Relaxed structures: Co3PdNi2

In Co3PdNi2, every Ni atom was replaced by Mn or Pt. Each began in the structure of Co3PdNi2, and the atoms and the lattice relaxed within its symmetry.

Co3PdNi2 (Amm2), spin-polarized, relaxed in r2SCAN:
{"group": "Amm2", "cell": {"a": 4.099, "b": 2.537, "c": 13.228}, "sites": [["Co", "2a", 0, 0, 0.2148], ["Co", "2b", 0.5, 0, 0.1128], ["Co", "2b", 0.5, 0, 0.4525], ["Ni", "2a", 0, 0, 0.5592], ["Ni", "2b", 0.5, 0, 0.7735], ["Pd", "2a", 0, 0, 0.8871]]}

Co3PdPt2 (Amm2), held on the lattice of Co3PdNi2, spin-polarized, relaxed in PBEsol:
{"group": "Amm2", "cell": {"a": 4.057, "b": 2.526, "c": 13.136}, "sites": [["Co", "2a", 0, 0, 0.7793], ["Co", "2b", 0.5, 0, 0.551], ["Co", "2b", 0.5, 0, 0.8925], ["Pd", "2a", 0, 0, 0.1114], ["Pt", "2a", 0, 0, 0.4385], ["Pt", "2b", 0.5, 0, 0.2273]]}
